Relaxed structures: SrTiV2O8

The crystal structure of SrTiV2O8 was changed from P-3m1 to P-3 or C2/m. The composition was held, and the atoms and the lattice relaxed within each structure's symmetry.

SrTiV2O8 (C2/m), relaxed in PBEsol (GPAW):
{"group": "C2/m", "cell": {"a": 8.612, "b": 5.606, "c": 7.124, "beta": 91.4}, "sites": [["O", "4i", 0.2075, 0.5, 0.0686], ["O", "4i", 0.2199, 0, 0.5539], ["O", "8j", 0.0241, 0.24, 0.3024], ["Sr", "2a", 0, 0, 0], ["Ti", "2c", 0, 0, 0.5], ["V", "4i", 0.1353, 0.5, 0.2805]]}

SrTiV2O8 (C2/m), relaxed in r2SCAN (VASP):
{"group": "C2/m", "cell": {"a": 8.569, "b": 5.617, "c": 7.191, "beta": 92.04}, "sites": [["O", "4i", 0.2035, 0.5, 0.0706], ["O", "4i", 0.2217, 0, 0.5518], ["O", "8j", 0.0214, 0.2403, 0.3037], ["Sr", "2a", 0, 0, 0], ["Ti", "2c", 0, 0, 0.5], ["V", "4i", 0.1325, 0.5, 0.2817]]}
